Crystal record: Sn2Si2Ge (Cm)

This crystal was built from Sn2Si3 (C2/m; itself made from Si by substitution) by replacing 33.3% of the Si by Ge in an ordered pattern.

The DFT code relaxed the cell in r2SCAN, with the DFT code's soft PAW datasets, plane waves to 500 eV, Gaussian smearing of 0.1 eV. A copy was also relaxed with the hybrid HSE06 and PBEsol.

Computing times, on virtual CPUs of a shared AMD EPYC server
Method | k-points | One run
r2SCAN | 8×6×8 | 3.4 min on 2 CPUs
PBEsol | 8×6×8 | 2.6 min on 1 CPU
HSE06 | 8×6×8 | 74 s on 16 CPUs
One run is the wall time to compute the 10-atom cell from scratch, at fixed geometry with those k-points, plus any analysis of its bands, orbitals and charges, which differs between methods.

The crystal is monoclinic (Cm). Its primitive cell in JSON:
{"lattice_angstrom": [[0.0, 4.1998, 0.0], [-1.6322, 0.0, 5.7281], [9.1908, -2.0999, 5.673]], "species": ["Si", "Si", "Si", "Si", "Ge", "Ge", "Sn", "Sn", "Sn", "Sn"], "fractional": [[0.651, 0.7517, 0.3019], [0.7435, 0.8908, 0.4871], [0.3511, 0.2468, 0.7021], [0.4491, 0.9475, 0.8982], [0.2572, 0.0977, 0.5144], [0.5497, 0.0541, 0.0995], [0.161, 0.4869, 0.322], [0.8392, 0.5125, 0.6784], [0.9454, 0.6986, 0.8907], [0.0529, 0.3133, 0.1058]]}

Band gap (eV): r2SCAN gives 0.27, HSE06 gives 0.57, PBEsol gives 0.00
Formation energy (eV/atom): r2SCAN gives 0.098, HSE06 gives 0.101, PBEsol gives 0.087
Volume per atom (Å³): r2SCAN gives 26.00, HSE06 gives 25.93, PBEsol gives 25.76
Harmonic-mean electron mass (m_e): HSE06 gives 0.144

r2SCAN+rVV10 in a DFT program has no result, as its electronic state failed the program's own checks.

At 0 K, r2SCAN finds no imaginary vibration at the zone centre. In r2SCAN it is unstable against its elements.